Relaxed structures: Al2AsSb

Films of Al2AsSb with (11-20) faces were cut to different thicknesses. Each has the bulk's composition, and bare surfaces. Indices refer to the conventional cell of the ordered crystal (R3m). On the cubic axes of the simpler crystal in which As and Sb aren't told apart, (11-20) is of the type {110}. The in-plane lattice was held at the bulk's, and all atoms relaxed.

The (11-20) surface of Al2AsSb (R3m), 4.2 Å film, relaxed in PBE (VASP):
8
Lattice="7.3408 0 0 -2.438 6.9099 0 0 0 15.1152" pbc="T T F"
Sb 5.92 1.006 6.09
As 1.027 4.459 6.413
Al -0.967 3.345 7.322
Al 1.381 6.737 7.289
Al 2.6 3.282 7.826
Al -2.186 6.8 7.793
As 2.246 1.004 8.702
Sb 4.701 4.461 9.025

The (11-20) surface of Al2AsSb (R3m), 6.3 Å film, relaxed in PBE (VASP):
12
Lattice="7.3408 0 0 -2.438 6.9099 0 0 0 17.2305" pbc="T T F"
Sb 6.144 0.811 6.137
As 1.239 4.338 6.385
Al -0.944 3.35 6.896
Al 1.356 6.73 7.004
Al 7.186 0.242 8.615
As 2.268 1.003 8.615
Al 2.127 3.573 8.615
Sb 4.691 4.455 8.615
Al 1.356 6.73 10.227
Al -0.944 3.35 10.335
As 1.239 4.338 10.846
Sb 6.144 0.811 11.093

The (11-20) surface of Al2AsSb (R3m), 8.5 Å film, relaxed in PBE (VASP):
16
Lattice="7.3408 0 0 -2.438 6.9099 0 0 0 19.3457" pbc="T T F"
Sb 6.127 0.824 6.025
As 1.248 4.329 6.452
Al -0.903 3.283 7.014
Al 1.446 6.708 7.12
Al -0.051 0.165 8.377
As 2.317 0.956 8.648
Al 2.213 3.505 8.586
Sb 4.763 4.416 8.722
Sb 5.982 0.961 10.624
As 1.098 4.411 10.698
Al 3.432 0.05 10.76
Al -1.27 3.62 10.969
Al 2.665 3.253 12.225
Al -2.122 6.738 12.331
As 2.467 0.874 12.894
Sb 4.908 4.279 13.32

The (11-20) surface of Al2AsSb (R3m), 10.6 Å film, relaxed in PBE (VASP):
20
Lattice="7.3408 0 0 -2.438 6.9099 0 0 0 21.4609" pbc="T T F"
Sb 6.167 0.779 6.075
As 1.289 4.317 6.464
Al -0.87 3.271 6.945
Al 1.462 6.691 7.138
Al -0.042 0.149 8.457
Al 2.234 3.499 8.617
Sb 4.767 4.4 8.586
As 2.329 0.952 8.667
Al 3.46 0.024 10.73
Sb 6.038 0.908 10.73
Al -1.205 3.577 10.73
As 1.155 4.381 10.73
As 2.329 0.952 12.794
Al 2.234 3.499 12.844
Sb 4.767 4.4 12.875
Al -0.042 0.149 13.004
Al 1.462 6.691 14.323
Al -0.87 3.271 14.516
As 1.289 4.317 14.997
Sb 6.167 0.779 15.386
